Crystal record: BaMgInSn2 (I-4m2)

This crystal was derived from BaMgGaSn2 (I-4m2) by replacing Ga by In.

Our DFT code relaxed the cell in r2SCAN, with our DFT code's soft PAW datasets, plane waves to 500 eV, Gaussian smearing of 0.1 eV. A copy was also relaxed with the hybrid HSE06 (our DFT code), PBEsol (our DFT code) and the machine-learned potential SevenNet-0.

Computing times, on virtual CPUs of a shared AMD EPYC server
Method | k-points | One run
r2SCAN (our DFT code) | 9×9×9 | 1.7 min on 1 CPU
r2SCAN (VASP) | 9×9×9 | not given
PBEsol (our DFT code) | 9×9×9 | 56 s on 1 CPU
TASK (VASP) | 9×9×9 | not given
MS2 (VASP) | 9×9×9 | not given
HSE06 (our DFT code) | 7×7×7 | 63 s on 6 CPUs
SevenNet-0 | n/a | under 1 s on 1 CPU
One run is the wall time to compute the 5-atom cell from scratch, at fixed geometry with those k-points, plus any analysis of its bands, orbitals and charges, which differs between methods.

HSE06 tends to make a metal's bands too wide and its moments too large, so a GGA is often nearer to measurement. The density of states is a broadened average over interpolated bands, and can be 20% or more from the value at the Fermi level itself.

data_BaMgInSn2
_symmetry_space_group_name_H-M 'I-4m2'
_symmetry_Int_Tables_number 119
_cell_length_a 4.782
_cell_length_b 4.782
_cell_length_c 13.269
_cell_angle_alpha 90
_cell_angle_beta 90
_cell_angle_gamma 90
loop_
_atom_site_label
_atom_site_fract_x
_atom_site_fract_y
_atom_site_fract_z
Mg1 0.5 0 0.25
In1 0 0.5 0.25
Sn1 0 0 0.3839
Ba1 0 0 0

Property | r2SCAN | HSE06 | PBEsol | SevenNet-0
Formation energy (eV/atom) | −0.503 | −0.465 | −0.469 | −0.477
Volume per atom (Å³) | 30.34 | 30.29 | 29.34 | 31.06
Bulk modulus (GPa) | n/a | 39 | 40 | 33
Density of states at E_F (states/eV per atom) | 0.36 | 0.34 | 0.36 | n/a
Shear modulus (GPa) | n/a | 14 | 14 | 8
Debye temperature from elasticity (K) | n/a | 166 | 169 | 128
Highest phonon at Γ (cm⁻¹) | 198 | 200 | 199 | 165

It has no band gap in r2SCAN. It has none in HSE06 either.

At 0 K, r2SCAN finds no imaginary vibration at the zone centre.